Relaxed structures: Ba3P6N8O6

In Ba3P6N8O6, a fraction x of the P atoms was replaced by As. Every composition used one cell of 23 atoms with 6 of these sites, and the atoms and the lattice relaxed.

Ba3P6N8O6 (P-3), relaxed in HSE06 (our DFT code):
{"group": "P-3", "cell": {"a": 7.412, "c": 6.359}, "sites": [["Ba", "1a", 0, 0, 0], ["Ba", "2d", "1/3", "2/3", 0.884], ["N", "2d", "1/3", "2/3", 0.428], ["N", "6g", 0.0231, 0.6939, 0.5963], ["O", "6g", 0.0797, 0.7116, 0.1797], ["P", "6g", 0.1773, 0.7765, 0.3976]]}

Ba3P6N8O6 (P-3), relaxed in PBEsol (our DFT code):
{"group": "P-3", "cell": {"a": 7.404, "c": 6.278}, "sites": [["Ba", "1a", 0, 0, 0], ["Ba", "2d", "1/3", "2/3", 0.8842], ["N", "2d", "1/3", "2/3", 0.4255], ["N", "6g", 0.0238, 0.6948, 0.6011], ["O", "6g", 0.0745, 0.708, 0.1745], ["P", "6g", 0.1752, 0.7755, 0.3955]]}

Ba3P6N8O6 (P-3), relaxed in r2SCAN (our DFT code):
{"group": "P-3", "cell": {"a": 7.42, "c": 6.333}, "sites": [["Ba", "1a", 0, 0, 0], ["Ba", "2d", "1/3", "2/3", 0.8855], ["N", "2d", "1/3", "2/3", 0.4277], ["N", "6g", 0.0229, 0.6946, 0.5981], ["O", "6g", 0.0773, 0.7094, 0.1789], ["P", "6g", 0.1764, 0.7762, 0.3973]]}

Ba3As2P4N8O6 (P-1), relaxed in PBEsol (our DFT code):
{"group": "P-1", "cell": {"a": 6.347, "b": 7.47, "c": 7.51, "alpha": 61.1, "beta": 88.94, "gamma": 89.74}, "sites": [["As", "2i", 0.3951, 0.6026, 0.2281], ["Ba", "1a", 0, 0, 0], ["Ba", "2i", 0.1133, 0.6726, 0.6591], ["N", "2i", 0.3766, 0.3316, 0.6856], ["N", "2i", 0.3906, 0.7061, 0.9638], ["N", "2i", 0.405, 0.9703, 0.3292], ["N", "2i", 0.4258, 0.3195, 0.339], ["O", "2i", 0.1505, 0.6373, 0.2997], ["O", "2i", 0.1713, 0.0687, 0.6307], ["O", "2i", 0.1834, 0.2793, 0.0835], ["P", "2i", 0.3877, 0.1719, 0.5977], ["P", "2i", 0.3998, 0.2139, 0.1811]]}

Ba3As3P3N8O6 (P1), relaxed in r2SCAN (our DFT code):
23
Lattice="7.5519 -0.0345 0.0026 -3.8056 6.654 -0.0495 0.0021 -0.0473 6.4346" pbc="T T T"
Ba 3.751 6.604 0.094
Ba 3.748 2.197 0.692
O -2.149 4.635 0.999
O 0.85 2.45 1.106
O 1.224 6.115 1.142
N 2.73 4.51 2.43
N 2.302 0.205 2.525
N 6.291 2.001 2.461
P 0.228 2.661 2.484
As -1.625 5.122 2.525
P 1.408 5.429 2.492
N 0.071 4.369 2.693
N 3.707 2.125 3.648
P 2.294 1.158 3.837
N 1.093 2.222 3.766
N 1.354 6.344 3.821
As 5.419 1.411 3.869
As 3.519 3.95 3.898
N -2.387 4.557 4.004
O 2.381 0.524 5.218
O 5.932 1.846 5.413
O 2.833 4.158 5.421
Ba 0.005 4.32 5.681

Ba3As3P3N8O6 (P1), relaxed in PBEsol (VASP):
23
Lattice="7.5203 -0.0438 -0.0003 -3.7979 6.6494 -0.0553 -0.0003 -0.0546 6.3966" pbc="T T T"
Ba -3.791 6.635 0.125
Ba 3.731 2.193 0.689
O -2.161 4.607 0.942
O 0.868 2.444 1.065
O 1.205 6.124 1.103
N 6.27 1.973 2.407
P 0.237 2.661 2.448
N 2.731 4.517 2.383
N 2.253 0.206 2.488
As -1.639 5.099 2.491
P 1.391 5.428 2.46
N 0.07 4.358 2.655
N 3.683 2.108 3.628
N 1.095 2.245 3.749
P 2.273 1.143 3.819
N 1.319 6.32 3.808
As 5.408 1.405 3.854
As 3.482 3.94 3.887
N -2.357 4.512 4.003
O 2.348 0.504 5.207
O 5.932 1.835 5.419
O 2.794 4.156 5.433
Ba 0.004 4.298 5.634

Ba3As5PN8O6 (P1), relaxed in r2SCAN (our DFT code):
23
Lattice="7.7311 -0.0389 -0.0261 -3.8992 6.7073 0.0079 -0.0224 -0.005 6.4964" pbc="T T T"
Ba -3.892 6.695 0.145
Ba 3.874 2.196 0.691
O -2.228 4.624 1.02
O 1.225 6.246 1.021
O 0.815 2.459 1.182
N 2.383 0.164 2.415
N 2.876 4.565 2.43
N 6.421 1.994 2.503
P 0.175 2.677 2.549
As -1.697 5.129 2.536
As 1.416 5.529 2.531
N -0.02 4.375 2.74
N 3.845 2.21 3.689
As 2.339 1.14 3.889
As 5.543 1.49 3.942
N 1.024 2.29 3.868
As 3.631 4.03 3.935
N 1.329 6.473 4.013
N -2.45 4.644 4.051
O 2.45 0.481 5.43
O 2.925 4.235 5.447
O 6.067 1.945 5.474
Ba -0.044 4.412 5.767

Ba3As5PN8O6 (P1), relaxed in PBEsol (VASP):
23
Lattice="7.708 -0.0533 -0.0342 -3.9 6.6952 0.0129 -0.0292 -0.0041 6.4783" pbc="T T T"
Ba -3.889 6.683 0.208
Ba 3.865 2.178 0.689
O -2.245 4.578 0.972
O 1.191 6.255 0.975
O 0.832 2.454 1.152
N 2.324 0.162 2.37
N 2.893 4.597 2.397
N 6.413 1.943 2.461
P 0.185 2.671 2.526
As -1.721 5.095 2.512
As 1.394 5.535 2.509
N -0.029 4.357 2.718
N 3.824 2.197 3.674
As 2.317 1.115 3.885
As 5.534 1.487 3.94
N 1.036 2.33 3.862
As 3.594 4.023 3.939
N 1.255 6.45 4.024
N -2.421 4.585 4.064
O 2.412 0.456 5.452
O 6.069 1.932 5.497
O 2.887 4.239 5.474
Ba -0.054 4.391 5.738

Ba3As6N8O6 (P-3), relaxed in HSE06 (our DFT code):
{"group": "P-3", "cell": {"a": 7.778, "c": 6.567}, "sites": [["As", "6g", 0.1716, 0.7749, 0.3918], ["Ba", "1a", 0, 0, 0], ["Ba", "2d", "1/3", "2/3", 0.8888], ["N", "2d", "1/3", "2/3", 0.4249], ["N", "6g", 0.0316, 0.7002, 0.6174], ["O", "6g", 0.0684, 0.7041, 0.1606]]}

Ba3As6N8O6 (P-3), relaxed in PBEsol (our DFT code):
{"group": "P-3", "cell": {"a": 7.757, "c": 6.485}, "sites": [["As", "6g", 0.1679, 0.7731, 0.3892], ["Ba", "1a", 0, 0, 0], ["Ba", "2d", "1/3", "2/3", 0.8883], ["N", "2d", "1/3", "2/3", 0.4253], ["N", "6g", 0.0326, 0.7017, 0.6242], ["O", "6g", 0.0629, 0.6996, 0.1536]]}

Ba3As6N8O6 (P-3), relaxed in r2SCAN (our DFT code):
{"group": "P-3", "cell": {"a": 7.787, "c": 6.525}, "sites": [["As", "6g", 0.17, 0.7741, 0.3912], ["Ba", "1a", 0, 0, 0], ["Ba", "2d", "1/3", "2/3", 0.8899], ["N", "2d", "1/3", "2/3", 0.4257], ["N", "6g", 0.0314, 0.7012, 0.6208], ["O", "6g", 0.0656, 0.701, 0.1585]]}
